Relaxed structures: ZrRuCo4

In ZrRuCo4, a fraction x of the Zr atoms was replaced by Hf. Every composition used one cell of 24 atoms with 4 of these sites, and the atoms and the lattice relaxed.

ZrRuCo4 (F-43m), spin-polarized, relaxed in r2SCAN (VASP):
{"group": "F-43m", "cell": {"a": 6.77}, "sites": [["Co", "16e", 0.1255, 0.1255, 0.6255], ["Ru", "4c", 0.25, 0.25, 0.25], ["Zr", "4a", 0, 0, 0]]}

HfZr3Ru4Co16 (P-43m), spin-polarized, relaxed in PBEsol (VASP):
{"group": "P-43m", "cell": {"a": 6.678}, "sites": [["Co", "4e", 0.3754, 0.3754, 0.6246], ["Co", "12i", 0.1243, 0.1243, 0.6255], ["Hf", "1a", 0, 0, 0], ["Ru", "4e", 0.2487, 0.2487, 0.2487], ["Zr", "3c", 0, 0.5, 0.5]]}

HfZrRu2Co8 (P-4m2), spin-polarized, relaxed in r2SCAN (VASP):
{"group": "P-4m2", "cell": {"a": 4.773, "c": 6.751}, "sites": [["Co", "4j", 0, 0.2501, 0.3735], ["Co", "4k", 0.2477, 0.5, 0.1248], ["Hf", "1a", 0, 0, 0], ["Ru", "2g", 0, 0.5, 0.7522], ["Zr", "1c", 0.5, 0.5, 0.5]]}

HfZrRu2Co8 (P-4m2), spin-polarized, relaxed in PBEsol (VASP):
{"group": "P-4m2", "cell": {"a": 4.717, "c": 6.672}, "sites": [["Co", "4j", 0, 0.2484, 0.3745], ["Co", "4k", 0.2497, 0.5, 0.124], ["Hf", "1a", 0, 0, 0], ["Ru", "2g", 0, 0.5, 0.7525], ["Zr", "1c", 0.5, 0.5, 0.5]]}

Hf3ZrRu4Co16 (P-43m), spin-polarized, relaxed in PBEsol (VASP):
{"group": "P-43m", "cell": {"a": 6.664}, "sites": [["Co", "4e", 0.1248, 0.1248, 0.1248], ["Co", "12i", 0.1239, 0.3749, 0.3749], ["Hf", "3d", 0, 0, 0.5], ["Ru", "4e", 0.2488, 0.2488, 0.7512], ["Zr", "1b", 0.5, 0.5, 0.5]]}

HfRuCo4 (F-43m), spin-polarized, relaxed in r2SCAN (VASP):
{"group": "F-43m", "cell": {"a": 6.733}, "sites": [["Co", "16e", 0.1257, 0.1257, 0.6257], ["Hf", "4a", 0, 0, 0], ["Ru", "4c", 0.25, 0.25, 0.25]]}

HfRuCo4 (F-43m), spin-polarized, relaxed in PBEsol (VASP):
{"group": "F-43m", "cell": {"a": 6.658}, "sites": [["Co", "16e", 0.1248, 0.1248, 0.6248], ["Hf", "4a", 0, 0, 0], ["Ru", "4c", 0.25, 0.25, 0.25]]}
